Relaxed structures: AlBP2

In AlBP2, every Al atom was replaced by Sc, In or Sb. Each began in the structure of AlBP2, and the atoms and the lattice relaxed within its symmetry.

SbBP2 (P-3m1), unstable to distortion according to a learned potential, relaxed in PBE+D3(BJ) (VASP):
{"group": "P-3m1", "cell": {"a": 3.202, "c": 15.201}, "sites": [["B", "2c", 0, 0, 0.3832], ["P", "2d", "1/3", "2/3", 0.0409], ["P", "2d", "1/3", "2/3", 0.5805], ["Sb", "2c", 0, 0, 0.229]]}

SbBP2 (P-3m1), held on the lattice of AlBP2, relaxed in PBE+D3(BJ) (VASP):
{"group": "P-3m1", "cell": {"a": 3.247, "c": 12.465}, "sites": [["B", "2c", 0, 0, 0.3814], ["P", "2d", "1/3", "2/3", 0.0479], ["P", "2d", "1/3", "2/3", 0.58], ["Sb", "2c", 0, 0, 0.2059]]}
